Relaxed structures: Fe3CoPt5Ni3

One point defect at a time was put into Fe3CoPt5Ni3: Ni vacancy (next to 1 Co, 4 Fe and 7 Pt); Pt-on-Ni antisite (next to 1 Co, 4 Fe and 7 Pt). The perfect cell has 24 atoms. Its lattice was held, and the atoms relaxed.

A neutral Ni vacancy (next to 1 Co, 4 Fe and 7 Pt) in Fe3CoPt5Ni3 (P2/m), 24-atom cell, spin-polarized, relaxed in PBE:
23
Lattice="-5.3209 3.7874 0.0264 -5.3209 -3.7874 0.0264 3.0853 0 7.9478" pbc="T T T"
Fe -5.319 -3.765 0.036
Fe -5.319 -0.022 0.036
Pt -2.674 -0.019 0.026
Pt -7.995 0.019 0.053
Pt -6.57 -1.894 1.385
Pt -6.573 1.894 1.372
Ni -3.905 1.894 1.389
Fe -7.868 0.016 2.722
Pt -5.105 -0.025 2.72
Fe -2.547 -0.016 2.696
Pt 0.216 0.025 2.693
Ni -6.426 -1.894 4.008
Co -3.791 -1.894 4.024
Ni -6.44 1.894 3.989
Co -3.771 1.894 3.994
Pt -7.755 -0.002 5.287
Fe -5.012 -0.001 5.289
Pt -2.435 0.002 5.26
Fe 0.309 0.001 5.263
Ni -3.649 -1.894 6.634
Pt -0.983 -1.894 6.62
Ni -3.665 1.894 6.62
Pt -0.99 1.894 6.633

A neutral Pt-on-Ni antisite (next to 1 Co, 4 Fe and 7 Pt) in Fe3CoPt5Ni3 (P2/m), 24-atom cell, spin-polarized, relaxed in PBE:
24
Lattice="-5.3209 3.7874 0.0264 -5.3209 -3.7874 0.0264 3.0853 0 7.9478" pbc="T T T"
Pt -6.521 1.894 1.344
Pt -6.614 -1.894 1.401
Pt -3.9 -1.894 1.407
Ni -3.903 1.894 1.387
Fe -7.876 -0.024 2.749
Fe -2.555 0.024 2.723
Pt -5.167 0.037 2.776
Pt 0.154 -0.037 2.75
Co -3.809 -1.894 4.043
Ni -1.155 -1.894 3.981
Co -3.782 1.894 4.009
Ni -1.136 1.894 3.996
Pt -7.754 -0.001 5.293
Fe -5.003 -0.01 5.296
Pt -2.433 0.001 5.267
Fe 0.318 0.01 5.269
Ni -3.631 -1.894 6.61
Pt -0.961 -1.894 6.576
Ni -3.636 1.894 6.598
Pt -0.983 1.894 6.616
Pt -4.857 -0.022 7.946
Pt 0.464 0.022 7.919
Fe -7.545 -0.003 7.987
Fe -2.224 0.003 7.961
